Relaxed structures: Cu2ZnSnSe4

A uniaxial stress strained Cu2ZnSnSe4 along [110]. Positive strain is tensile. The atoms and the rest of the lattice relaxed, so that the only stress is the imposed one.

Cu2ZnSnSe4 (I-4), relaxed in PBEsol (VASP):
{"group": "I-4", "cell": {"a": 5.664, "c": 11.328}, "sites": [["Cu", "2a", 0, 0, 0], ["Cu", "2d", 0, 0.5, 0.75], ["Se", "8g", 0.2295, 0.2394, 0.8694], ["Sn", "2b", 0, 0, 0.5], ["Zn", "2c", 0, 0.5, 0.25]]}

Cu2ZnSnSe4 (I-4), -2% uniaxial strain along [110], relaxed in PBEsol (VASP):
{"group": "C2", "cell": {"a": 7.85, "b": 11.471, "c": 5.608, "beta": 134.41}, "sites": [["Cu", "2a", 0, 0.999, 0], ["Cu", "2b", 0, 0.7487, 0.5], ["Se", "4c", 0.2289, 0.8706, 0.4681], ["Se", "4c", 0.2391, 0.1315, 0.0099], ["Sn", "2a", 0, 0.499, 0], ["Zn", "2b", 0, 0.2491, 0.5]]}

Cu2ZnSnSe4 (I-4), -1% uniaxial strain along [110], relaxed in PBEsol (VASP):
{"group": "C2", "cell": {"a": 7.93, "b": 11.401, "c": 5.636, "beta": 134.71}, "sites": [["Cu", "2a", 0, 0.9995, 0], ["Cu", "2b", 0, 0.7494, 0.5], ["Se", "4c", 0.2292, 0.87, 0.4685], ["Se", "4c", 0.2393, 0.1311, 0.0099], ["Sn", "2a", 0, 0.4995, 0], ["Zn", "2b", 0, 0.2495, 0.5]]}

Cu2ZnSnSe4 (I-4), +1% uniaxial strain along [110], relaxed in PBEsol (VASP):
{"group": "C2", "cell": {"a": 8.01, "b": 11.255, "c": 5.692, "beta": 134.71}, "sites": [["Cu", "2a", 0, 0.0004, 0], ["Cu", "2b", 0, 0.2506, 0.5], ["Se", "4c", 0.2297, 0.1302, 0.4694], ["Se", "4c", 0.2396, 0.8688, 0.0097], ["Sn", "2a", 0, 0.5005, 0], ["Zn", "2b", 0, 0.7504, 0.5]]}

Cu2ZnSnSe4 (I-4), +2% uniaxial strain along [110], relaxed in PBEsol (VASP):
{"group": "C2", "cell": {"a": 8.011, "b": 11.181, "c": 5.721, "beta": 134.43}, "sites": [["Cu", "2a", 0, 0.0008, 0], ["Cu", "2b", 0, 0.2512, 0.5], ["Se", "4c", 0.23, 0.1298, 0.4697], ["Se", "4c", 0.2397, 0.8682, 0.0095], ["Sn", "2a", 0, 0.501, 0], ["Zn", "2b", 0, 0.7509, 0.5]]}

Cu2ZnSnSe4 (I-4), +2% uniaxial strain along [110], other dimensions held, relaxed in PBEsol (VASP):
{"group": "C2", "cell": {"a": 8.01, "b": 11.328, "c": 5.721, "beta": 134.43}, "sites": [["Cu", "2a", 0, 0.0008, 0], ["Cu", "2b", 0, 0.2512, 0.5], ["Se", "4c", 0.23, 0.1296, 0.4699], ["Se", "4c", 0.2398, 0.8685, 0.0097], ["Sn", "2a", 0, 0.5009, 0], ["Zn", "2b", 0, 0.7509, 0.5]]}
